Relaxed structures: In8PAs6Sb

One point defect at a time was put into In8PAs6Sb: In-on-As antisite (site 3 of 6); As vacancy (site 4 of 6). The perfect cell has 32 atoms. Its lattice was held, and the atoms relaxed.

In8PAs6Sb (Cm), relaxed in r2SCAN:
{"group": "Cm", "cell": {"a": 29.458, "b": 4.334, "c": 7.501, "beta": 104.75}, "sites": [["As", "2a", 0.0306, 0, 0.3627], ["As", "2a", 0.1582, 0.5, 0.3304], ["As", "2a", 0.1594, 0, 0.8215], ["As", "2a", 0.2801, 0.5, 0.1146], ["As", "2a", 0.4031, 0.5, 0.5692], ["As", "2a", 0.4041, 0, 0.0722], ["In", "2a", 0.1246, 0, 0.4584], ["In", "2a", 0.1315, 0.5, 0.9655], ["In", "2a", 0.2518, 0.5, 0.4272], ["In", "2a", 0.2522, 0, 0.9103], ["In", "2a", 0.3726, 0, 0.7068], ["In", "2a", 0.3728, 0.5, 0.2059], ["In", "2a", 0.4958, 0.5, 0.6503], ["In", "2a", 0.4972, 0, 0.1738], ["P", "2a", 0.2818, 0, 0.614], ["Sb", "2a", 0.0329, 0.5, 0.8662]]}

In8PAs6Sb (Cm), relaxed in PBEsol:
{"group": "Cm", "cell": {"a": 29.321, "b": 4.318, "c": 7.467, "beta": 104.75}, "sites": [["As", "2a", 0.0305, 0, 0.3622], ["As", "2a", 0.1582, 0.5, 0.331], ["As", "2a", 0.1594, 0, 0.8213], ["As", "2a", 0.2799, 0.5, 0.1145], ["As", "2a", 0.4032, 0.5, 0.5695], ["As", "2a", 0.404, 0, 0.0722], ["In", "2a", 0.1244, 0, 0.4582], ["In", "2a", 0.1318, 0.5, 0.966], ["In", "2a", 0.2519, 0.5, 0.4278], ["In", "2a", 0.2523, 0, 0.9097], ["In", "2a", 0.3726, 0, 0.7068], ["In", "2a", 0.3727, 0.5, 0.206], ["In", "2a", 0.4959, 0.5, 0.6505], ["In", "2a", 0.4971, 0, 0.1733], ["P", "2a", 0.2819, 0, 0.6137], ["Sb", "2a", 0.0331, 0.5, 0.8662]]}

A neutral In-on-As antisite (site 3 of 6) in In8PAs6Sb (Cm), 32-atom cell, relaxed in r2SCAN:
32
Lattice="-1.9105 -4.3342 7.2533 -1.9105 4.3342 7.2533 -12.8192 2.1671 -7.2538" pbc="T T T"
In -13.474 2.183 -4.553
As -9.12 2.158 -3.671
As -13.176 2.162 -1.991
In -10.588 2.16 -1.456
P -6.404 2.199 -0.427
As -10.001 -0.03 -0.096
As -10.051 4.363 -0.099
In -7.422 -0.009 0.535
Sb -14.105 -0.024 1.49
Sb -14.147 4.365 1.487
In -3.16 0.01 1.728
In -11.396 0.016 2.144
In -11.444 4.317 2.138
As -7.376 -0.001 3.223
As -7.321 4.34 3.214
As -10.994 2.175 3.598
In -4.865 -0.007 3.97
In -8.494 -2.18 4.257
In -8.46 2.184 4.272
As -15.174 2.168 5.04
As -4.216 -2.179 5.321
As -4.21 2.171 5.311
In -12.587 2.173 5.717
In -1.643 -2.19 5.997
In -1.637 2.185 5.99
P -8.275 2.14 6.835
In -5.837 -2.137 7.443
In -5.798 2.132 7.454
In -9.402 0.015 7.795
As -5.211 -0.01 8.924
In -2.678 -0.007 9.689
In -6.675 -0.001 11.125

A neutral In-on-As antisite (site 3 of 6) in In8PAs6Sb (Cm), 32-atom cell, relaxed in PBEsol:
32
Lattice="-1.9017 -4.3179 7.2206 -1.9017 4.3179 7.2206 -12.759 2.159 -7.2207" pbc="T T T"
In -13.417 2.176 -4.475
As -9.082 2.149 -3.659
As -13.123 2.153 -1.925
In -10.53 2.151 -1.446
P -6.375 2.192 -0.424
As -9.948 -0.035 -0.1
As -10.003 4.351 -0.103
In -7.377 -0.01 0.531
Sb -14.046 -0.045 1.493
Sb -14.094 4.37 1.491
In -3.139 0.01 1.71
In -11.338 0.015 2.129
In -11.392 4.3 2.123
As -7.341 -0.001 3.206
As -7.291 4.326 3.196
As -10.944 2.167 3.575
In -4.836 -0.008 3.945
In -8.455 -2.171 4.239
In -8.416 2.177 4.253
As -15.102 2.16 5.003
As -4.2 -2.174 5.291
As -4.19 2.166 5.278
In -12.53 2.166 5.685
In -1.647 -2.201 5.977
In -1.638 2.195 5.969
P -8.231 2.134 6.804
In -5.81 -2.129 7.404
In -5.764 2.122 7.413
In -9.354 0.018 7.757
As -5.184 -0.011 8.874
In -2.662 -0.009 9.627
In -6.644 0 11.064

A neutral As vacancy (site 4 of 6) in In8PAs6Sb (Cm), 32-atom cell, relaxed in r2SCAN:
31
Lattice="-1.9105 -4.3342 7.2533 -1.9105 4.3342 7.2533 -12.8192 2.1671 -7.2538" pbc="T T T"
As -9.075 2.163 -3.739
In -10.118 2.174 -1.366
P -6.355 2.162 -0.359
As -10.08 -0.075 -0.057
As -10.07 4.42 -0.052
In -7.455 -0.022 0.574
Sb -14.274 -0.203 1.346
Sb -14.287 4.528 1.341
As -3.266 0.003 1.797
In -11.605 0.044 2.145
In -11.618 4.292 2.136
In -0.887 -0.001 3.148
As -7.382 0.004 3.239
As -7.3 4.331 3.241
As -10.99 2.175 3.578
In -4.839 -0.003 3.916
In -8.426 -2.184 4.303
In -8.44 2.185 4.312
As -15.182 2.168 4.934
As -4.252 -2.159 5.359
As -4.237 2.153 5.354
In -12.638 2.171 5.636
In -1.583 -2.041 5.715
In -1.57 2.038 5.711
P -8.22 2.173 6.892
In -5.723 -2.175 7.584
In -5.693 2.175 7.586
In -9.353 0.024 7.829
As -5.17 -0.004 8.991
In -2.543 -0.008 9.565
In -6.639 -0.002 11.186

A neutral As vacancy (site 4 of 6) in In8PAs6Sb (Cm), 32-atom cell, relaxed in PBEsol:
31
Lattice="-1.9017 -4.3179 7.2206 -1.9017 4.3179 7.2206 -12.759 2.159 -7.2207" pbc="T T T"
As -9.027 2.156 -3.739
In -10.069 2.162 -1.369
P -6.323 2.152 -0.356
As -10.04 -0.081 -0.057
In -7.426 -0.022 0.56
Sb -14.215 -0.23 1.338
Sb -14.231 4.535 1.346
As -3.223 0.004 1.784
In -11.554 0.05 2.134
In -11.565 4.274 2.125
As -7.352 0 3.217
In -0.879 0.006 3.184
As -7.26 4.313 3.221
As -10.931 2.168 3.562
In -4.813 -0.009 3.882
In -8.385 -2.181 4.286
In -8.388 2.176 4.295
As -15.116 2.163 4.902
As -4.235 -2.147 5.339
As -4.232 2.139 5.328
In -12.579 2.161 5.607
In -1.58 -2.029 5.697
In -1.587 2.057 5.704
P -8.179 2.163 6.862
As -11.93 0.088 7.167
In -5.702 -2.164 7.556
In -5.669 2.163 7.562
In -9.314 0.02 7.785
As -5.135 -0.005 8.955
In -2.513 -0.012 9.507
In -6.601 0 11.136
